Relaxed structures: CsRbInGaO4

Hydrostatic pressure was applied to CsRbInGaO4. The atoms and the lattice relaxed at each pressure.

CsRbInGaO4 (I-4), relaxed in optB88-vdW (CP2K):
{"group": "I-4", "cell": {"a": 6.149, "c": 8.096}, "sites": [["Cs", "2a", 0, 0, 0], ["Ga", "2c", 0, 0.5, 0.25], ["In", "2b", 0, 0, 0.5], ["O", "8g", 0.1227, 0.7361, 0.3667], ["Rb", "2d", 0, 0.5, 0.75]]}

CsRbInGaO4 (I-4), at 3 GPa, relaxed in r2SCAN (our DFT code):
{"group": "I-4", "cell": {"a": 6.03, "c": 7.816}, "sites": [["Cs", "2a", 0, 0, 0], ["Ga", "2c", 0, 0.5, 0.25], ["In", "2b", 0, 0, 0.5], ["O", "8g", 0.1218, 0.7356, 0.3674], ["Rb", "2d", 0, 0.5, 0.75]]}

CsRbInGaO4 (I-4), at 3 GPa, relaxed in PBEsol (our DFT code):
{"group": "I-4", "cell": {"a": 6.008, "c": 7.718}, "sites": [["Cs", "2a", 0, 0, 0], ["Ga", "2c", 0, 0.5, 0.25], ["In", "2b", 0, 0, 0.5], ["O", "8g", 0.1287, 0.7361, 0.3669], ["Rb", "2d", 0, 0.5, 0.75]]}

CsRbInGaO4 (I-4), at 3 GPa, relaxed in optB88-vdW (CP2K):
{"group": "I-4", "cell": {"a": 6.12, "c": 7.756}, "sites": [["Cs", "2a", 0, 0, 0], ["Ga", "2c", 0, 0.5, 0.25], ["In", "2b", 0, 0, 0.5], ["O", "8g", 0.1287, 0.736, 0.3667], ["Rb", "2d", 0, 0.5, 0.75]]}

CsRbInGaO4 (I-4), at 6 GPa, relaxed in r2SCAN (our DFT code):
{"group": "I-4", "cell": {"a": 6.013, "c": 7.528}, "sites": [["Cs", "2a", 0, 0, 0], ["Ga", "2c", 0, 0.5, 0.25], ["In", "2b", 0, 0, 0.5], ["O", "8g", 0.1273, 0.7349, 0.368], ["Rb", "2d", 0, 0.5, 0.75]]}

CsRbInGaO4 (I-4), at 6 GPa, relaxed in PBEsol (our DFT code):
{"group": "I-4", "cell": {"a": 5.992, "c": 7.42}, "sites": [["Cs", "2a", 0, 0, 0], ["Ga", "2c", 0, 0.5, 0.25], ["In", "2b", 0, 0, 0.5], ["O", "8g", 0.1338, 0.7355, 0.3673], ["Rb", "2d", 0, 0.5, 0.75]]}

CsRbInGaO4 (I-4), at 6 GPa, relaxed in optB88-vdW (CP2K):
{"group": "I-4", "cell": {"a": 6.096, "c": 7.48}, "sites": [["Cs", "2a", 0, 0, 0], ["Ga", "2c", 0, 0.5, 0.25], ["In", "2b", 0, 0, 0.5], ["O", "8g", 0.1336, 0.7358, 0.3669], ["Rb", "2d", 0, 0.5, 0.75]]}

CsRbInGaO4 (I-4), at 9 GPa, relaxed in r2SCAN (our DFT code):
{"group": "I-4", "cell": {"a": 5.995, "c": 7.291}, "sites": [["Cs", "2a", 0, 0, 0], ["Ga", "2c", 0, 0.5, 0.25], ["In", "2b", 0, 0, 0.5], ["O", "8g", 0.1317, 0.7344, 0.3686], ["Rb", "2d", 0, 0.5, 0.75]]}

CsRbInGaO4 (I-4), at 9 GPa, relaxed in PBEsol (our DFT code):
{"group": "I-4", "cell": {"a": 5.975, "c": 7.181}, "sites": [["Cs", "2a", 0, 0, 0], ["Ga", "2c", 0, 0.5, 0.25], ["In", "2b", 0, 0, 0.5], ["O", "8g", 0.1379, 0.7351, 0.3678], ["Rb", "2d", 0, 0.5, 0.75]]}

CsRbInGaO4 (I-4), at 9 GPa, relaxed in optB88-vdW (CP2K):
{"group": "I-4", "cell": {"a": 6.069, "c": 7.262}, "sites": [["Cs", "2a", 0, 0, 0], ["Ga", "2c", 0, 0.5, 0.25], ["In", "2b", 0, 0, 0.5], ["O", "8g", 0.1382, 0.7361, 0.3662], ["Rb", "2d", 0, 0.5, 0.75]]}
